Computed properties of Cs2SCl4Br2 (I4/mmm)

This crystal was modelled from Cs2TeCl4Br2 (I4/m) by replacing Te by S.

Structure relaxed by r2SCAN in our DFT code. Relaxed separately: the hybrid HSE06 (our DFT code), PBEsol (our DFT code) and the machine-learned potential PET-OMat-S+D3(BJ).

Computing times, on virtual CPUs of a shared AMD EPYC server
Method | k-points | One run
r2SCAN (our DFT code) | 5×5×5 | 63 s on 1 CPU
PBEsol (our DFT code) | 5×5×5 | 25 s on 1 CPU
HSE06 (our DFT code) | 2×2×2 | 35 s on 1 CPU
PET-OMat-S+D3(BJ) | n/a | under 1 s on 1 CPU
One run is the wall time to compute the 9-atom cell from scratch, at fixed geometry with those k-points, plus any analysis of its bands, orbitals and charges, which differs between methods. Semilocal runs correct the energies, forces and stresses of HSE06 (our DFT code) for a coarse k-mesh, and a single run's time leaves them out.

The formation energy's elemental references include the Br2 molecule and the S8 molecule. The HSE06 k-mesh is coarse, which can put its gap about 0.05 eV off.

The crystal is tetragonal (I4/mmm). Its primitive cell in POSCAR format:
Cs2SCl4Br2
1.0
-3.7621 3.7621 5.0712
3.7621 -3.7621 5.0712
3.7621 3.7621 -5.0712
Cl Br S Cs
4 2 1 2
Direct
0.2201 0.2201 0.4401
0.7799 0.7799 0.5599
0.2201 0.7799 0
0.7799 0.2201 0
0.2478 0.2478 0
0.7522 0.7522 0
0 0 0
0.75 0.25 0.5
0.25 0.75 0.5

S has 2 Br at 2.51 and 4 Cl at 2.34 Å.

Property | r2SCAN | HSE06 | PBEsol | PET-OMat-S+D3(BJ)
Band gap (eV) | 2.06 | 2.74 | 1.85 | n/a
Formation energy (eV/atom) | −1.184 | −0.998 | −1.111 | −1.306
Volume per atom (Å³) | 31.90 | 33.34 | 30.39 | 31.13
Mean static permittivity | 7.5 | n/a | 8.0 | n/a
Bulk modulus (GPa) | n/a | 9 | 12 | 14
Harmonic-mean electron mass (m_e) | 0.599 | 0.655 | 0.524 | n/a

In r2SCAN the gap is indirect; the valence edge is mainly Br p and Cl p; the conduction edge is mainly S p and Br p. HLE16 in the program VASP disagrees on the harmonic-mean electron mass, giving 1.109 m_e.

At 0 K, r2SCAN finds no imaginary vibration at the zone centre.